Crystal record: InGa2Ge (P4/mmm)

This crystal was built from InGa2Sn (P4/mmm) by replacing Sn by Ge.

Method
The geometry is from r2SCAN (our DFT code, 500 eV cutoff) under symmetry constraints. Values from the hybrid HSE06 (our DFT code), PBEsol (our DFT code) and OFR2 (VASP) follow a separate relaxation.

Computing times, on virtual CPUs of a shared AMD EPYC server
Method | k-points | One run
r2SCAN (our DFT code) | 7×7×12 | 34 s on 1 CPU
r2SCAN (VASP) | 7×7×12 | not given
PBEsol (our DFT code) | 7×7×12 | 23 s on 1 CPU
r2SCAN (our DFT code, second run) | 7×7×12 | 19 s on 1 CPU
OFR2 (VASP) | 7×7×12 | not given
HSE06 (our DFT code) | 6×6×10 | 64 s on 2 CPUs
One run is the wall time to compute the 4-atom cell from scratch, at fixed geometry with those k-points, plus any analysis of its bands, orbitals and charges, which differs between methods.

The cell's proportions changed by 43% as it relaxed. A machine-learned potential finds that this structure, once disturbed, distorts and gains at least 44 meV per atom. The Fermi velocity is from interpolated bands, which at times puts it 10 to 20% too low. HSE06 tends to make a metal's bands too wide and its moments too large, so a GGA is often nearer to measurement. OFR2 is an orbital-free form of r2SCAN, made for metals, which takes the density's Laplacian in place of the kinetic energy density. The density of states is a broadened average over interpolated bands, and can be 20% or more from the value at the Fermi level itself.

Structure
The crystal is tetragonal (P4/mmm). Its primitive cell in extended XYZ format, in Å:
4
Lattice="4.4861 0 0 0 4.4861 0 0 0 4.0271" pbc="T T T"
Ga 0 2.243 2.014
Ga 2.243 0 2.014
In 0 0 0
Ge 2.243 2.243 0

Stability
At 0 K, r2SCAN finds it unstable, with imaginary vibration at the zone centre (down to 45i cm⁻¹). In r2SCAN it is unstable against its elements.

Properties
Property | r2SCAN | HSE06 | PBEsol | OFR2
Formation energy (eV/atom) | 0.237 | 0.171 | 0.102 | 0.196
Volume per atom (Å³) | 20.26 | 20.66 | 19.92 | 19.79
Bulk modulus (GPa) | n/a | 54 | n/a | n/a
Density of states at E_F (states/eV per atom) | 0.36 | 0.42 | 0.37 | 0.38
Highest phonon at Γ (cm⁻¹) | 138 | 138 | 144 | n/a
Mean Fermi velocity (10⁵ m/s) | 12.4 | 11.5 | 11.9 | 11.8

It has no band gap in r2SCAN. It has none in HSE06 either. With 10×10×16 k-points in place of 7×7×12, r2SCAN gives a density of states at E_F of 0.42 states/eV per atom. The machine-learned potential PET-OMat-S has no result, as it relaxes the parent to another structure.